Hexagonal ZrScInC from first principles

This crystal was modelled from ZrTiInC (P-6m2; itself made from Ti2AlC by substitution) by replacing Ti by Sc.

Method
r2SCAN: meta-GGA DFT (VASP), gave the structure
PBEsol: plane-wave DFT (GPAW), relaxed for itself
PET-OMat-S: machine-learned potential, relaxed for itself
rev-vdW-DF2: plane-wave DFT (VASP), at the r2SCAN geometry

Computing times, on virtual CPUs of a shared server
Method | k-points | One run
r2SCAN (VASP) | 13×13×3 | not given
PBEsol (GPAW) | 13×13×3 | 3.2 min on 2 CPUs
rev-vdW-DF2 (VASP) | 13×13×3 | not given
LAK (VASP) | 13×13×3 | not given
PET-OMat-S | n/a | under 1 s on 1 CPU
One run is the wall time to compute the 8-atom cell from scratch, at fixed geometry with those k-points, plus any analysis of its bands, orbitals and charges, which differs between methods.

The density of states is a broadened average over interpolated bands, and can be 20% or more from the value at the Fermi level itself. The formation energy's elemental references include diamond-cubic C.

Properties
Formation energy (eV/atom): r2SCAN gives −0.780, PBEsol gives −0.694, PET-OMat-S gives −0.667
Volume per atom (Å³): r2SCAN gives 18.48, PBEsol gives 17.86, PET-OMat-S gives 18.61
Bulk modulus (GPa): PET-OMat-S gives 88
Density of states at E_F (states/eV per atom): r2SCAN gives 0.55, PBEsol gives 0.61, rev-vdW-DF2 gives 0.62

It has no band gap in r2SCAN, and the states at the Fermi level are mainly Sc d and Zr d.

Stability
At 0 K, PET-OMat-S finds no imaginary vibration in a supercell of 32 atoms.

Structure
The crystal is hexagonal (P-6m2). Its primitive cell in JSON:
{"lattice_angstrom": [[3.3617, 0.0, 0.0], [-1.6808, 2.9113, 0.0], [0.0, 0.0, 15.1075]], "species": ["C", "C", "Sc", "Sc", "Zr", "Zr", "In", "In"], "fractional": [[0.0, 0.0, 0.7541], [0.0, 0.0, 0.2459], [0.6667, 0.3333, 0.3321], [0.6667, 0.3333, 0.6679], [0.3333, 0.6667, 0.8324], [0.3333, 0.6667, 0.1676], [0.3333, 0.6667, 0.5], [0.6667, 0.3333, 0.0]]}